Trigonal Ga3B4Sb7 from first principles

This crystal was derived from Ga3B4As7 (R3m; itself made from BAs by substitution) by replacing As by Sb.

Structure relaxed by r2SCAN in our DFT code. Relaxed separately: PBEsol (our DFT code).

Computing times, on virtual CPUs of a shared AMD EPYC server
Method | k-points | One run
r2SCAN (our DFT code) | 10×10×10 | 3.4 min on 4 CPUs
PBEsol (our DFT code) | 10×10×10 | 2.7 min on 2 CPUs
TASK (VASP) | 10×10×10 | not given
One run is the wall time to compute the 14-atom cell from scratch, at fixed geometry with those k-points, plus any analysis of its bands, orbitals and charges, which differs between methods.

For the thermal conductivity, force constants were fitted to randomly displaced supercells, with k-meshes of their own, for the phonons' Boltzmann equation with three-phonon, four-phonon and isotope scattering. The crystal is perfect, ordered and at its 0 K volume, and conduction and scattering by electrons are left out. With r2SCAN or PBEsol, half of about 90 measured crystals came within a fifth and nine in ten within a factor of 2, not counting the softest and most anharmonic, for which no value is given. Where a gap was too narrow for Born charges, long-range dipole forces are left out, which in tests changed a value by up to about 10%. A random alloy can conduct several times less than an ordered one, and tens of times less if its masses differ widely. A learned potential lacks long-range dipole forces, and is typically 10 to 25% from DFT.

Property | Method and value
Formation energy (eV/atom) | r2SCAN gives 0.245, PBEsol gives 0.316
Volume per atom (Å³) | r2SCAN gives 22.47, PBEsol gives 22.06
Mean lattice thermal conductivity at 300 K (W/(m K)) | r2SCAN gives 27.7, PBEsol gives 18.8
Bulk modulus (GPa) | PBEsol gives 72

It has no band gap in r2SCAN. The machine-learned potential PET-OMat-S disagrees on the mean lattice thermal conductivity at 300 K, giving 8.2 W/(m K).

At 0 K, r2SCAN finds no imaginary vibration at the zone centre, though the machine-learned potential PET-OMat-S finds a vibration that is very soft or unstable. In r2SCAN it is unstable against its elements.

data_Ga3B4Sb7
_symmetry_space_group_name_H-M 'R3m'
_symmetry_Int_Tables_number 160
_cell_length_a 3.97
_cell_length_b 3.97
_cell_length_c 69.136
_cell_angle_alpha 90
_cell_angle_beta 90
_cell_angle_gamma 120
loop_
_atom_site_label
_atom_site_fract_x
_atom_site_fract_y
_atom_site_fract_z
B1 0 0 0.0363
B2 0 0 0.746
B3 0 0 0.8963
B4 0 0 0.6061
Ga1 0 0 0.461
Ga2 0 0 0.1811
Ga3 0 0 0.321
Sb1 0 0 0.0032
Sb2 0 0 0.7131
Sb3 0 0 0.423
Sb4 0 0 0.1434
Sb5 0 0 0.8633
Sb6 0 0 0.5731
Sb7 0 0 0.2831